Orthorhombic RhPdAu7 from first principles

RhPdAu7 was built from RhPd8 (I4/mmm) by replacing 87.5% of the Pd by Au in an ordered pattern.

The geometry is from r2SCAN (VASP, 450 eV cutoff) under symmetry constraints. Values from PBEsol (VASP) and the machine-learned potential MACE-MPA-0 follow a separate relaxation.

Computing times, on virtual CPUs of a shared Intel Xeon server
Method | k-points | One run
r2SCAN (VASP) | 9×9×9 | not given
r2SCAN (GPAW) | 9×9×9 | 11 min on 8 CPUs
PBEsol (VASP) | 9×9×9 | not given
MS-PBEl (VASP) | 9×9×9 | not given
MACE-MPA-0 | n/a | under 1 s on 1 CPU
One run is the wall time to compute the 9-atom cell from scratch, at fixed geometry with those k-points, plus any analysis of its bands, orbitals and charges, which differs between methods.

The density of states is a broadened average over interpolated bands, and can be 20% or more from the value at the Fermi level itself.

The crystal is orthorhombic, Imm2 (No. 44), with a = 4.044 Å, b = 8.625 Å, c = 8.675 Å. Its sites are Rh 2a (0, 0, 0.001); Au 4d (0, 0.338, 0.666), 4d (0, 0.334, 0.336), 2a (0, 0, 0.668), 4d (0, 0.333, 0.998); Pd 2a (0, 0, 0.331).

Formation energy (eV/atom): r2SCAN gives 0.026, PBEsol gives 0.031, MACE-MPA-0 gives 0.029
Volume per atom (Å³): r2SCAN gives 16.81, PBEsol gives 16.28, MACE-MPA-0 gives 17.28
Bulk modulus (GPa): MACE-MPA-0 gives 145
Density of states within 0.4 eV of E_F (states/eV per atom): r2SCAN gives 0.64, PBEsol gives 0.67

It has no band gap in r2SCAN, and the states at the Fermi level are mainly Rh d and Au d.

At 0 K, MACE-MPA-0 finds no imaginary vibration in a supercell of 72 atoms. In r2SCAN it is unstable against its elements.